Relaxed structures: ZrSiO4

In ZrSiO4, one Si atom in 8 was replaced by Be or Ru. All runs used one cell of 48 atoms, in which the atoms and the lattice relaxed.

Be substituting for Si in ZrSiO4 (I41/amd), 1 in 8, spin-polarized, relaxed in r2SCAN:
{"group": "I-42m", "cell": {"a": 9.361, "c": 11.965}, "sites": [["Be", "2a", 0, 0, 0], ["O", "8i", 0.0921, 0.0921, 0.5899], ["O", "8i", 0.0927, 0.0927, 0.0879], ["O", "8i", 0.157, 0.157, 0.7881], ["O", "8i", 0.1585, 0.1585, 0.2859], ["O", "16j", 0.0916, 0.4074, 0.1607], ["O", "16j", 0.1568, 0.3416, 0.465], ["Si", "2b", 0, 0, 0.5], ["Si", "4d", 0, 0.5, 0.25], ["Si", "8i", 0.2499, 0.2499, 0.3762], ["Zr", "4c", 0, 0.5, 0], ["Zr", "4e", 0, 0, 0.2467], ["Zr", "8i", 0.2495, 0.2495, 0.1249]]}

Be substituting for Si in ZrSiO4 (I41/amd), 1 in 8, spin-polarized, relaxed in PBEsol:
{"group": "I-42m", "cell": {"a": 9.34, "c": 11.956}, "sites": [["Be", "2a", 0, 0, 0], ["O", "8i", 0.0923, 0.0923, 0.0892], ["O", "8i", 0.0927, 0.0927, 0.5906], ["O", "8i", 0.1575, 0.1575, 0.7865], ["O", "8i", 0.1577, 0.1577, 0.2858], ["O", "16j", 0.0917, 0.4071, 0.1598], ["O", "16j", 0.1568, 0.3421, 0.4659], ["Si", "2b", 0, 0, 0.5], ["Si", "4d", 0, 0.5, 0.25], ["Si", "8i", 0.2499, 0.2499, 0.3763], ["Zr", "4c", 0, 0.5, 0], ["Zr", "4e", 0, 0, 0.2462], ["Zr", "8i", 0.2479, 0.2479, 0.1248]]}

Be substituting for Si in ZrSiO4 (I41/amd), 1 in 8, spin-polarized, relaxed in HSE06:
{"group": "I-42m", "cell": {"a": 9.356, "c": 11.911}, "sites": [["Be", "2a", 0, 0, 0], ["O", "8i", 0.0917, 0.0917, 0.5905], ["O", "8i", 0.0925, 0.0925, 0.0875], ["O", "8i", 0.1569, 0.1569, 0.7877], ["O", "8i", 0.1589, 0.1589, 0.2848], ["O", "16j", 0.0914, 0.4076, 0.1602], ["O", "16j", 0.1569, 0.3411, 0.4655], ["Si", "2b", 0, 0, 0.5], ["Si", "4d", 0, 0.5, 0.25], ["Si", "8i", 0.2499, 0.2499, 0.376], ["Zr", "4c", 0, 0.5, 0], ["Zr", "4e", 0, 0, 0.2471], ["Zr", "8i", 0.2496, 0.2496, 0.625]]}

Ru substituting for Si in ZrSiO4 (I41/amd), 1 in 8, spin-polarized, relaxed in r2SCAN:
{"group": "I-42m", "cell": {"a": 9.386, "c": 12.166}, "sites": [["O", "8i", 0.0926, 0.0926, 0.587], ["O", "8i", 0.0943, 0.0943, 0.112], ["O", "8i", 0.1578, 0.1578, 0.7846], ["O", "8i", 0.1595, 0.1595, 0.2943], ["O", "16j", 0.0891, 0.4059, 0.6611], ["O", "16j", 0.1524, 0.3358, 0.9675], ["Ru", "2a", 0, 0, 0], ["Si", "2b", 0, 0, 0.5], ["Si", "4d", 0, 0.5, 0.25], ["Si", "8i", 0.2463, 0.2463, 0.8785], ["Zr", "4c", 0, 0.5, 0], ["Zr", "4e", 0, 0, 0.2588], ["Zr", "8i", 0.2484, 0.2484, 0.6303]]}

Ru substituting for Si in ZrSiO4 (I41/amd), 1 in 8, spin-polarized, relaxed in PBEsol:
{"group": "I-42m", "cell": {"a": 9.373, "c": 12.135}, "sites": [["O", "8i", 0.0928, 0.0928, 0.5878], ["O", "8i", 0.0937, 0.0937, 0.1123], ["O", "8i", 0.1575, 0.1575, 0.7833], ["O", "8i", 0.1596, 0.1596, 0.2929], ["O", "16j", 0.0894, 0.4059, 0.66], ["O", "16j", 0.1523, 0.336, 0.9684], ["Ru", "2a", 0, 0, 0], ["Si", "2b", 0, 0, 0.5], ["Si", "4d", 0, 0.5, 0.25], ["Si", "8i", 0.246, 0.246, 0.8783], ["Zr", "4c", 0, 0.5, 0], ["Zr", "4e", 0, 0, 0.259], ["Zr", "8i", 0.2486, 0.2486, 0.6298]]}

Ru substituting for Si in ZrSiO4 (I41/amd), 1 in 8, spin-polarized, relaxed in r2SCAN+D3(BJ)-ATM:
{"group": "I-42m", "cell": {"a": 9.368, "c": 12.153}, "sites": [["O", "8i", 0.0927, 0.0927, 0.5869], ["O", "8i", 0.0943, 0.0943, 0.112], ["O", "8i", 0.1577, 0.1577, 0.7845], ["O", "8i", 0.1594, 0.1594, 0.2944], ["O", "16j", 0.0891, 0.4057, 0.6611], ["O", "16j", 0.1522, 0.3358, 0.9675], ["Ru", "2a", 0, 0, 0], ["Si", "2b", 0, 0, 0.5], ["Si", "4d", 0, 0.5, 0.25], ["Si", "8i", 0.2463, 0.2463, 0.8785], ["Zr", "4c", 0, 0.5, 0], ["Zr", "4e", 0, 0, 0.2589], ["Zr", "8i", 0.2484, 0.2484, 0.6302]]}

Ru substituting for Si in ZrSiO4 (I41/amd), 1 in 8, spin-polarized, relaxed in HSE06:
{"group": "I-42m", "cell": {"a": 9.376, "c": 12.117}, "sites": [["O", "8i", 0.0924, 0.0924, 0.5876], ["O", "8i", 0.094, 0.094, 0.1116], ["O", "8i", 0.1581, 0.1581, 0.7842], ["O", "8i", 0.1597, 0.1597, 0.2935], ["O", "16j", 0.089, 0.4061, 0.6606], ["O", "16j", 0.1527, 0.3359, 0.9679], ["Ru", "2a", 0, 0, 0], ["Si", "2b", 0, 0, 0.5], ["Si", "4d", 0, 0.5, 0.25], ["Si", "8i", 0.2465, 0.2465, 0.8784], ["Zr", "4c", 0, 0.5, 0], ["Zr", "4e", 0, 0, 0.2585], ["Zr", "8i", 0.2486, 0.2486, 0.6303]]}
